Relaxed structures: Ti5CN4

The amount of Zr in Ti5CN4 was varied, by putting it in place of one Ti atom (site 1 of 3) in cells of 30 and 10 atoms. In each cell the atoms and the lattice relaxed.

Ti5CN4 (R-3m), relaxed in PBEsol (VASP):
{"group": "R-3m", "cell": {"a": 2.986, "c": 36.616}, "sites": [["C", "3a", 0, 0, 0], ["N", "6c", 0, 0, 0.1998], ["N", "6c", 0, 0, 0.401], ["Ti", "3b", 0, 0, 0.5], ["Ti", "6c", 0, 0, 0.1005], ["Ti", "6c", 0, 0, 0.3]]}

Zr substituting for Ti (site 1 of 3) in Ti5CN4 (R-3m), 6.67% Zr, relaxed in PBEsol (VASP):
30
Lattice="-0.0012 5.2063 0.0001 -4.5105 2.6041 0.0002 -1.5038 0.8682 12.2768" pbc="T T T"
C -4.511 2.604 0.024
C -1.504 2.603 0.028
C -3.008 5.207 0.024
Ti -1.504 0.869 1.24
Ti -3.007 3.471 1.242
Ti -4.512 6.075 1.24
N -3.007 1.737 2.494
N -4.511 4.339 2.494
N -1.505 4.338 2.494
Ti -1.502 2.602 3.693
Ti -3.008 5.209 3.693
Ti -4.514 7.809 3.693
N -1.504 0.868 4.893
N -3.008 3.472 4.888
N -4.511 6.075 4.893
Ti -4.521 4.345 6.098
Ti -1.495 4.345 6.098
Ti -3.009 6.931 6.098
N -1.463 2.58 7.309
N -3.008 5.255 7.309
N -4.553 7.786 7.309
Ti -1.504 0.868 8.576
Zr -3.008 3.472 8.572
Ti -4.512 6.075 8.576
N -4.553 4.364 9.832
N -1.463 4.364 9.832
N -3.009 6.894 9.832
Ti -1.499 2.601 11.088
Ti -3.008 5.212 11.088
Ti -4.516 7.808 11.088

Zr substituting for Ti (site 1 of 3) in Ti5CN4 (R-3m), 6.67% Zr, relaxed in LDA (CP2K):
30
Lattice="-0.0009 5.1632 0.0001 -4.4728 2.5824 0.0003 -1.4915 0.8611 12.1738" pbc="T T T"
C -4.473 2.582 0.024
C -1.491 2.582 0.029
C -2.982 5.164 0.024
Ti -1.491 0.861 1.23
Ti -2.982 3.443 1.232
Ti -4.474 6.025 1.231
N -2.982 1.722 2.472
N -4.473 4.303 2.473
N -1.492 4.302 2.472
Ti -1.49 2.581 3.662
Ti -2.982 5.166 3.662
Ti -4.475 7.745 3.662
N -2.983 3.443 4.847
N -1.491 0.861 4.852
N -4.474 6.025 4.852
Ti -4.482 4.308 6.047
Ti -1.484 4.308 6.047
Ti -2.983 6.875 6.047
N -1.449 2.557 7.247
N -2.983 5.213 7.247
N -4.517 7.721 7.247
Ti -1.491 0.861 8.504
Zr -2.983 3.443 8.5
Ti -4.474 6.024 8.504
N -4.516 4.328 9.752
N -1.449 4.328 9.751
N -2.984 6.836 9.751
Ti -1.488 2.58 10.994
Ti -2.983 5.169 10.995
Ti -4.478 7.744 10.995

Zr substituting for Ti (site 1 of 3) in Ti5CN4 (R-3m), 20% Zr, relaxed in PBEsol (VASP):
10
Lattice="-1.5197 2.6321 0 1.5197 2.6321 0 -1.5197 -0.8774 -12.419" pbc="T T T"
C 0 1.755 -12.348
Ti -1.52 2.632 -11.14
N -1.52 0.877 -9.895
Ti 0 1.755 -8.708
N -1.52 2.632 -7.515
Ti -1.52 0.877 -6.312
N 0 1.755 -5.13
Zr -1.52 2.632 -3.744
N 0 3.509 -2.372
Ti 0 1.755 -1.139

Zr substituting for Ti (site 1 of 3) in Ti5CN4 (R-3m), 20% Zr, relaxed in r2SCAN (VASP):
10
Lattice="-1.532 2.6535 0 1.532 2.6535 0 -1.532 -0.8845 -12.5134" pbc="T T T"
C 0 1.769 -12.444
Ti -1.532 2.653 -11.232
N -1.532 0.884 -9.966
Ti 0 1.769 -8.774
N -1.532 2.654 -7.571
Ti -1.532 0.884 -6.357
N 0 1.769 -5.16
Zr -1.532 2.653 -3.773
N 0 3.538 -2.403
Ti 0 1.769 -1.142

Zr substituting for Ti (site 1 of 3) in Ti5CN4 (R-3m), 20% Zr, relaxed in LDA (CP2K):
10
Lattice="-1.5066 2.6094 0 1.5066 2.6094 0 -1.5066 -0.8698 -12.3248" pbc="T T T"
C 0 1.74 -12.253
Ti -1.507 2.609 -11.054
N -1.507 0.87 -9.821
Ti 0 1.74 -8.644
N -1.507 2.609 -7.46
Ti -1.507 0.87 -6.265
N 0 1.74 -5.097
Zr -1.507 2.609 -3.715
N 0 3.479 -2.346
Ti 0 1.74 -1.13
